Tetragonal CdZn4Se5 from first principles

CdZn4Se5 was derived from PbZn4Te5 (I4/mmm; itself made from PbSn4Te5 by substitution) by replacing Te by Se, then replacing Pb by Cd.

Method
r2SCAN: meta-GGA DFT (VASP), gave the structure
HSE06: hybrid DFT (VASP), at the r2SCAN geometry
PBEsol: plane-wave DFT (VASP), relaxed for itself
PET-OMat-S: machine-learned potential, relaxed for itself

Computing times, on virtual CPUs of a shared Intel Xeon server
Method | k-points | One run
r2SCAN (VASP) | 8×8×8 | 2.4 min on 8 CPUs
PBEsol (VASP) | 8×8×8 | 2.3 min on 2 CPUs
HSE06 (VASP) | 8×8×8 | 1.7 h on 16 CPUs
PET-OMat-S | n/a | under 1 s on 1 CPU
One run is the wall time to compute the 10-atom cell from scratch, at fixed geometry with those k-points, plus any analysis of its bands, orbitals and charges, which differs between methods. HSE06 (VASP) takes its exact exchange from every second k-point along each axis.

A machine-learned potential finds that this structure, once disturbed, distorts and gains at least 138 meV per atom. HSE06 tends to make a metal's bands too wide and its moments too large, so a GGA is often nearer to measurement. The density of states is a broadened average over interpolated bands, and can be 20% or more from the value at the Fermi level itself.

Properties
Property | r2SCAN | HSE06 | PBEsol | PET-OMat-S
Formation energy (eV/atom) | −0.527 | n/a | −0.397 | −0.399
Volume per atom (Å³) | 19.77 | n/a | 19.25 | 20.43
Density of states at E_F (states/eV per atom) | 0.26 | 0.16 | 0.33 | n/a

It has no band gap in r2SCAN, and the states at the Fermi level are mainly Se p. It has none in HSE06 either.

Stability
At 0 K, PET-OMat-S finds it unstable, with imaginary vibration at the zone centre (down to 72i cm⁻¹).

Structure
data_CdZn4Se5
_symmetry_space_group_name_H-M 'I4/mmm'
_symmetry_Int_Tables_number 139
_cell_length_a 3.833
_cell_length_b 3.833
_cell_length_c 26.911
_cell_angle_alpha 90
_cell_angle_beta 90
_cell_angle_gamma 90
loop_
_atom_site_label
_atom_site_fract_x
_atom_site_fract_y
_atom_site_fract_z
Zn1 0 0 0.3963
Zn2 0 0 0.2014
Se1 0 0 0.1053
Se2 0 0 0.5
Se3 0 0 0.2986
Cd1 0 0 0